Relaxed structures: Sr2CuO2I2

Biaxial strain was applied to a sheet of Sr2CuO2I2 in its plane. Positive strain is tensile. Only the atoms relaxed in the strained cells.

A sheet of Sr2CuO2I2, -1% biaxial strain in its plane, relaxed in PBE (Quantum ESPRESSO):
7
Lattice="4.0198 0 0 0 4.0198 0 0 0 19.7652" pbc="T T F"
I 0 0 6.405
Sr 2.01 2.01 8.197
Cu 0 0 9.883
O 2.01 0 9.883
O 0 2.01 9.883
Sr 2.01 2.01 11.568
I 0 0 13.36

A sheet of Sr2CuO2I2, -0.5% biaxial strain in its plane, relaxed in PBE (Quantum ESPRESSO):
7
Lattice="4.0401 0 0 0 4.0401 0 0 0 19.7652" pbc="T T F"
I 0 0 6.421
Sr 2.02 2.02 8.203
Cu 0 0 9.883
O 2.02 0 9.883
O 0 2.02 9.883
Sr 2.02 2.02 11.563
I 0 0 13.344

A sheet of Sr2CuO2I2, +0.5% biaxial strain in its plane, relaxed in PBE (Quantum ESPRESSO):
7
Lattice="4.0807 0 0 0 4.0807 0 0 0 19.7652" pbc="T T F"
I 0 0 6.454
Sr 2.04 2.04 8.213
Cu 0 0 9.883
O 2.04 0 9.883
O 0 2.04 9.883
Sr 2.04 2.04 11.552
I 0 0 13.311

A sheet of Sr2CuO2I2, +1% biaxial strain in its plane, relaxed in PBE (Quantum ESPRESSO):
7
Lattice="4.101 0 0 0 4.101 0 0 0 19.7652" pbc="T T F"
I 0 0 6.47
Sr 2.051 2.051 8.218
Cu 0 0 9.883
O 2.051 0 9.883
O 0 2.051 9.883
Sr 2.051 2.051 11.547
I 0 0 13.295
